Relaxed structures: IrAuSn4

Films of IrAuSn4 with (101) faces were cut to different thicknesses. Each has the bulk's composition, and bare surfaces. Indices refer to the conventional cell of the ordered crystal (P4/mmm). On the cubic axes of the simpler crystal in which Ir and Au aren't told apart, (101) is of the type {111}. The in-plane lattice was held at the bulk's, and all atoms relaxed.

IrAuSn4 (P4/mmm), relaxed in PBEsol:
{"group": "P4/mmm", "cell": {"a": 4.57, "c": 6.565}, "sites": [["Au", "1d", 0.5, 0.5, 0.5], ["Ir", "1a", 0, 0, 0], ["Sn", "4i", 0, 0.5, 0.238]]}

The (101) surface of IrAuSn4 (P4/mmm), 3.8 Å film, relaxed in r2SCAN:
6
Lattice="8.0316 0 0 0 4.5923 0 0 0 14.9659" pbc="T T F"
Sn 4.278 2.296 6.456
Sn 7.953 0 6.789
Ir 5.41 0 7.483
Au 1.394 2.296 7.483
Sn 2.868 0 8.177
Sn 6.542 2.296 8.51

The (101) surface of IrAuSn4 (P4/mmm), 3.8 Å film, relaxed in PBEsol:
6
Lattice="7.9988 0 0 0 4.5705 0 0 0 14.9659" pbc="T T F"
Sn 4.233 2.285 6.487
Sn 7.925 0 6.77
Ir 5.388 0 7.483
Au 1.389 2.285 7.483
Sn 2.851 0 8.196
Sn 6.543 2.285 8.479

The (101) surface of IrAuSn4 (P4/mmm), 7.5 Å film, relaxed in r2SCAN:
12
Lattice="8.0316 0 0 0 4.5923 0 0 0 18.7169" pbc="T T F"
Sn 0.001 0 6.476
Sn 4.457 2.296 6.613
Au 1.58 2.296 7.225
Ir 5.629 0 7.774
Sn 2.914 0 8.286
Sn 6.936 2.296 8.437
Sn 1.263 2.296 10.28
Sn 5.285 0 10.431
Ir 2.57 0 10.943
Au 6.619 2.296 11.492
Sn 3.742 2.296 12.104
Sn 0.166 0 12.241

The (101) surface of IrAuSn4 (P4/mmm), 7.5 Å film, relaxed in PBEsol:
12
Lattice="7.9988 0 0 0 4.5705 0 0 0 18.7169" pbc="T T F"
Sn 7.989 0 6.516
Sn 4.408 2.285 6.625
Au 1.541 2.285 7.257
Ir 5.579 0 7.758
Sn 2.886 0 8.299
Sn 6.868 2.285 8.47
Sn 1.297 2.285 10.247
Sn 5.28 0 10.418
Ir 2.586 0 10.959
Au 6.624 2.285 11.46
Sn 3.757 2.285 12.092
Sn 0.176 0 12.201

The (101) surface of IrAuSn4 (P4/mmm), 11.3 Å film, relaxed in r2SCAN:
18
Lattice="8.0316 0 0 0 4.5923 0 0 0 22.468" pbc="T T F"
Sn 7.994 0 6.469
Sn 4.287 2.296 6.571
Au 1.456 2.296 7.447
Ir 5.505 0 7.64
Sn 2.857 0 8.385
Sn 6.8 2.296 8.364
Sn 5.377 0 10.281
Sn 1.533 2.296 10.321
Ir 2.789 0 11.234
Au 6.805 2.296 11.234
Sn 4.044 2.296 12.147
Sn 0.2 0 12.187
Sn 2.72 0 14.083
Sn 6.809 2.296 14.104
Ir 0.073 0 14.828
Au 4.121 2.296 15.021
Sn 1.291 2.296 15.897
Sn 5.615 0 15.999

The (101) surface of IrAuSn4 (P4/mmm), 11.3 Å film, relaxed in PBEsol:
18
Lattice="7.9988 0 0 0 4.5705 0 0 0 22.468" pbc="T T F"
Sn 7.975 0 6.503
Sn 4.278 2.285 6.602
Au 1.458 2.285 7.44
Ir 5.49 0 7.644
Sn 2.848 0 8.401
Sn 6.782 2.285 8.395
Sn 5.358 0 10.288
Sn 1.529 2.285 10.312
Ir 2.777 0 11.234
Au 6.777 2.285 11.234
Sn 0.197 0 12.18
Sn 4.026 2.285 12.156
Sn 2.707 0 14.067
Sn 6.771 2.285 14.073
Ir 0.065 0 14.824
Au 4.097 2.285 15.028
Sn 1.276 2.285 15.866
Sn 5.578 0 15.965

The (101) surface of IrAuSn4 (P4/mmm), 15.0 Å film, relaxed in r2SCAN:
24
Lattice="8.0316 0 0 0 4.5923 0 0 0 26.219" pbc="T T F"
Sn 0.022 0 6.459
Sn 4.406 2.296 6.583
Au 1.545 2.296 7.337
Ir 5.613 0 7.698
Sn 2.924 0 8.324
Sn 6.904 2.296 8.416
Sn 1.447 2.296 10.25
Sn 5.361 0 10.323
Ir 2.685 0 11.133
Au 6.74 2.296 11.334
Sn 3.965 2.296 12.066
Sn 0.172 0 12.268
Sn 2.784 0 13.951
Sn 7.023 2.296 14.153
Au 4.247 2.296 14.885
Ir 0.271 0 15.086
Sn 5.627 0 15.896
Sn 1.51 2.296 15.969
Sn 4.083 2.296 17.803
Sn 0.032 0 17.895
Ir 5.375 0 18.521
Au 1.411 2.296 18.882
Sn 6.581 2.296 19.636
Sn 2.934 0 19.76

The (101) surface of IrAuSn4 (P4/mmm), 15.0 Å film, relaxed in PBEsol:
24
Lattice="7.9988 0 0 0 4.5705 0 0 0 26.219" pbc="T T F"
Sn 0.018 0 6.503
Sn 4.365 2.285 6.617
Au 1.522 2.285 7.363
Ir 5.571 0 7.699
Sn 2.897 0 8.356
Sn 6.859 2.285 8.442
Sn 5.346 0 10.33
Sn 1.454 2.285 10.264
Ir 2.694 0 11.145
Au 6.728 2.285 11.323
Sn 3.968 2.285 12.086
Sn 0.178 0 12.263
Sn 2.766 0 13.956
Sn 6.974 2.285 14.133
Au 4.214 2.285 14.896
Ir 0.25 0 15.074
Sn 5.597 0 15.889
Sn 1.489 2.285 15.955
Sn 4.084 2.285 17.777
Sn 0.047 0 17.863
Ir 5.372 0 18.52
Au 1.422 2.285 18.856
Sn 6.577 2.285 19.602
Sn 2.926 0 19.716
